Zr3W2Si3 (P63/mcm)

The starting structure is that of Zr3Ti2Si3 (P6_3/mcm), with Ti replaced by W.

Structure relaxed by PBEsol in the program VASP. Relaxed separately: the machine-learned potential PET-OMat-S.

Computing times, on virtual CPUs of a shared server
Method | k-points | One run
PBEsol (VASP) | 5×5×6 | 3.8 min on 2 CPUs
PET-OMat-S | n/a | under 1 s on 1 CPU
One run is the wall time to compute the 16-atom cell from scratch, at fixed geometry with those k-points, plus any analysis of its bands, orbitals and charges, which differs between methods.

The density of states is a broadened average over interpolated bands, and can be 20% or more from the value at the Fermi level itself. The k-mesh alone can make changes of about 3% in the density of states, so its trend here is hardly resolved.

Hexagonal, P63/mcm (No. 193), with a = 7.672 Å, c = 5.233 Å
Si 6g (0, 0.3989, 1/4)
Zr 6g (0, 0.7493, 1/4)
W 4d (1/3, 2/3, 0)

Property | PBEsol | PET-OMat-S
Formation energy (eV/atom) | −0.706 | −0.632
Volume per atom (Å³) | 16.67 | 17.10
Bulk modulus (GPa) | n/a | 169
Density of states within 0.4 eV of E_F (states/eV per atom) | 0.54 | n/a

It has no band gap in PBEsol, and the states at the Fermi level are mainly Zr d and W d.

At 0 K, PET-OMat-S finds no imaginary vibration in a supercell of 32 atoms.